Relaxed structures: Ba2MnB2O6

Films of Ba2MnB2O6 were cut with (010) or (100) faces. Each has the bulk's composition, and bare surfaces. Indices refer to the conventional cell of the ordered crystal (C2/m). The in-plane lattice was held at the bulk's, and all atoms relaxed.

Ba2MnB2O6 (C2/m), spin-polarized, not the ground state, relaxed in HSE06:
{"group": "C2/m", "cell": {"a": 9.511, "b": 5.324, "c": 6.46, "beta": 118.4}, "sites": [["B", "4i", 0.0687, 0.5, 0.7669], ["Ba", "4i", 0.2133, 0, 0.6845], ["Mn", "2a", 0, 0, 0], ["O", "4i", 0.2269, 0.5, 0.8194], ["O", "8j", 0.0114, 0.2759, 0.2562]]}

Ba2MnB2O6 (C2/m), spin-polarized, not the ground state, relaxed in PBEsol:
{"group": "C2/m", "cell": {"a": 9.462, "b": 5.304, "c": 6.313, "beta": 118.51}, "sites": [["B", "4i", 0.0697, 0.5, 0.7634], ["Ba", "4i", 0.2145, 0, 0.6827], ["Mn", "2a", 0, 0, 0], ["O", "4i", 0.2292, 0.5, 0.8142], ["O", "8j", 0.0106, 0.2738, 0.2575]]}

Ba2MnB2O6 (C2/m), spin-polarized, not the ground state, relaxed in r2SCAN:
{"group": "C2/m", "cell": {"a": 9.508, "b": 5.346, "c": 6.374, "beta": 118.37}, "sites": [["B", "4i", 0.072, 0.5, 0.7648], ["Ba", "4i", 0.2152, 0, 0.6805], ["Mn", "2a", 0, 0, 0], ["O", "4i", 0.2293, 0.5, 0.8103], ["O", "8j", 0.0072, 0.2761, 0.2542]]}

The (010) surface of Ba2MnB2O6 (C2/m), 8.0 Å film, spin-polarized, not the ground state, relaxed in HSE06:
33
Lattice="8.5893 -0.0769 0 -1.4015 6.308 0 0 0 20.7034" pbc="T T F"
O 0.541 1.452 6.53
O 6.646 4.779 6.53
Ba 6.779 0.541 7.329
Ba 0.409 5.69 7.329
B 0.738 2.167 7.651
O 5.61 2.943 7.699
O 1.578 3.288 7.699
B 6.45 4.064 7.651
Mn 3.594 3.116 8.015
O 0.094 1.728 8.82
O 7.094 4.503 8.82
O 3.402 1.439 9.157
O 3.786 4.792 9.157
Mn 0 0 10.352
O 6.489 0.098 10.352
B 2.986 0.896 10.352
Ba 5.942 2.646 10.352
Ba 1.246 3.585 10.352
B 4.202 5.335 10.352
O 0.699 6.133 10.352
O 3.402 1.439 11.546
O 3.786 4.792 11.546
O 0.094 1.728 11.884
O 7.094 4.503 11.884
Mn 3.594 3.116 12.689
O 5.61 2.943 13.005
O 1.578 3.288 13.005
B 0.738 2.167 13.052
B 6.45 4.064 13.052
Ba 6.779 0.541 13.374
Ba 0.409 5.69 13.374
O 0.541 1.452 14.174
O 6.646 4.779 14.174

The (010) surface of Ba2MnB2O6 (C2/m), 8.0 Å film, spin-polarized, not the ground state, relaxed in PBEsol:
33
Lattice="8.5061 0.0002 0 -1.3327 6.1702 0 0 0 20.7034" pbc="T T F"
O 0.468 1.445 6.521
O 6.705 4.725 6.521
Ba 6.686 0.559 7.358
Ba 0.487 5.612 7.358
B 0.711 2.136 7.652
O 5.563 2.945 7.706
O 1.611 3.226 7.706
B 6.462 4.034 7.652
Mn 3.587 3.085 7.979
O 0.087 1.689 8.84
O 7.087 4.481 8.84
O 3.416 1.451 9.151
O 3.758 4.719 9.151
Mn 0 0 10.352
O 6.423 0.151 10.352
B 2.992 0.907 10.352
Ba 5.88 2.674 10.352
Ba 1.293 3.496 10.352
B 4.181 5.264 10.352
O 0.75 6.019 10.352
O 3.416 1.451 11.552
O 3.758 4.719 11.552
O 0.087 1.689 11.863
O 7.087 4.481 11.863
Mn 3.587 3.085 12.725
O 5.563 2.945 12.997
O 1.611 3.226 12.997
B 0.711 2.136 13.051
B 6.462 4.034 13.051
Ba 6.686 0.559 13.345
Ba 0.487 5.612 13.345
O 0.468 1.445 14.183
O 6.705 4.725 14.183

The (010) surface of Ba2MnB2O6 (C2/m), 8.0 Å film, spin-polarized, not the ground state, relaxed in r2SCAN:
33
Lattice="8.5696 -0.027 0 -1.3623 6.2255 0 0 0 20.7034" pbc="T T F"
O 0.477 1.463 6.507
O 6.73 4.736 6.507
Ba 6.724 0.543 7.329
Ba 0.484 5.656 7.329
B 0.71 2.149 7.639
B 6.497 4.049 7.639
O 5.604 2.962 7.698
O 1.603 3.236 7.698
Mn 3.604 3.099 7.974
O 0.082 1.7 8.82
O 7.125 4.499 8.82
O 3.449 1.447 9.154
O 3.758 4.751 9.154
Mn 0 0 10.352
O 6.467 0.109 10.352
B 3.018 0.909 10.352
Ba 5.938 2.657 10.352
Ba 1.269 3.541 10.352
B 4.189 5.289 10.352
O 0.74 6.089 10.352
O 3.449 1.447 11.549
O 3.758 4.751 11.549
O 0.082 1.7 11.884
O 7.125 4.499 11.884
Mn 3.604 3.099 12.73
O 5.604 2.962 13.006
O 1.603 3.236 13.006
B 0.71 2.149 13.064
B 6.497 4.049 13.064
Ba 6.724 0.543 13.375
Ba 0.484 5.656 13.375
O 0.477 1.463 14.196
O 6.73 4.736 14.196

The (100) surface of Ba2MnB2O6 (C2/m), 12.5 Å film, spin-polarized, not the ground state, relaxed in HSE06:
33
Lattice="5.3228 0 0 0 6.4616 0 0 0 25.126" pbc="T T F"
O 0 6.408 6.469
Ba 2.661 0.738 6.715
B 0 5.881 7.705
O 1.225 2.497 8.313
O 4.098 2.497 8.313
O 1.212 5.649 8.399
O 4.111 5.649 8.399
Mn 2.661 4.063 8.562
B 0 2.291 8.926
Ba 2.661 1.085 10.184
O 0 1.893 10.269
O 2.661 4.105 10.69
Ba 0 4.858 10.742
B 2.661 3.676 12
O 1.466 0.231 12.475
O 3.857 0.231 12.475
Mn 0 1.838 12.563
O 1.466 3.446 12.651
O 3.857 3.446 12.651
B 2.661 0.001 13.126
Ba 0 5.281 14.384
O 2.661 6.034 14.436
O 0 1.783 14.857
Ba 2.661 2.592 14.942
B 0 1.386 16.2
Mn 2.661 6.075 16.564
O 1.212 4.489 16.727
O 4.111 4.489 16.727
O 1.225 1.18 16.813
O 4.098 1.18 16.813
B 0 4.257 17.421
Ba 2.661 2.939 18.411
O 0 3.73 18.657

The (100) surface of Ba2MnB2O6 (C2/m), 12.5 Å film, spin-polarized, not the ground state, relaxed in PBEsol:
33
Lattice="5.3036 0 0 0 6.3125 0 0 0 25.126" pbc="T T F"
O 0 0.04 6.495
Ba 2.652 0.794 6.745
B 0 5.821 7.734
O 1.23 2.493 8.346
O 4.073 2.493 8.346
O 1.218 5.584 8.434
O 4.085 5.584 8.434
Mn 2.652 4.026 8.592
B 0 2.264 8.954
Ba 2.652 1.071 10.205
O 0 1.833 10.296
O 2.652 4.071 10.683
Ba 0 4.786 10.747
B 2.652 3.621 11.997
O 1.449 0.217 12.483
O 3.854 0.217 12.483
Mn 0 1.796 12.563
O 1.449 3.375 12.643
O 3.854 3.375 12.643
B 2.652 6.284 13.129
Ba 0 5.118 14.379
O 2.652 5.834 14.443
O 0 1.758 14.83
Ba 2.652 2.521 14.921
B 0 1.328 16.172
Mn 2.652 5.879 16.534
O 1.218 4.32 16.692
O 4.085 4.32 16.692
O 1.23 1.099 16.78
O 4.073 1.099 16.78
B 0 4.083 17.392
Ba 2.652 2.798 18.381
O 0 3.552 18.631

The (100) surface of Ba2MnB2O6 (C2/m), 12.5 Å film, spin-polarized, not the ground state, relaxed in r2SCAN:
33
Lattice="5.347 0 0 0 6.3728 0 0 0 25.126" pbc="T T F"
O 0 0 6.452
Ba 2.673 0.783 6.697
B 0 5.843 7.69
O 1.227 2.497 8.335
O 4.12 2.497 8.335
O 1.216 5.609 8.386
O 4.131 5.609 8.386
Mn 2.673 4.044 8.557
B 0 2.267 8.94
Ba 2.673 1.059 10.194
O 0 1.826 10.277
O 2.673 4.115 10.672
Ba 0 4.835 10.732
B 2.673 3.651 11.978
O 1.474 0.225 12.506
O 3.872 0.225 12.506
Mn 0 1.813 12.563
O 1.474 3.401 12.62
O 3.872 3.401 12.62
B 2.673 6.348 13.148
Ba 0 5.163 14.394
O 2.673 5.884 14.454
O 0 1.8 14.849
Ba 2.673 2.567 14.932
B 0 1.36 16.186
Mn 2.673 5.954 16.569
O 1.216 4.39 16.74
O 4.131 4.39 16.74
O 1.227 1.129 16.791
O 4.12 1.129 16.791
B 0 4.156 17.436
Ba 2.673 2.843 18.429
O 0 3.626 18.674
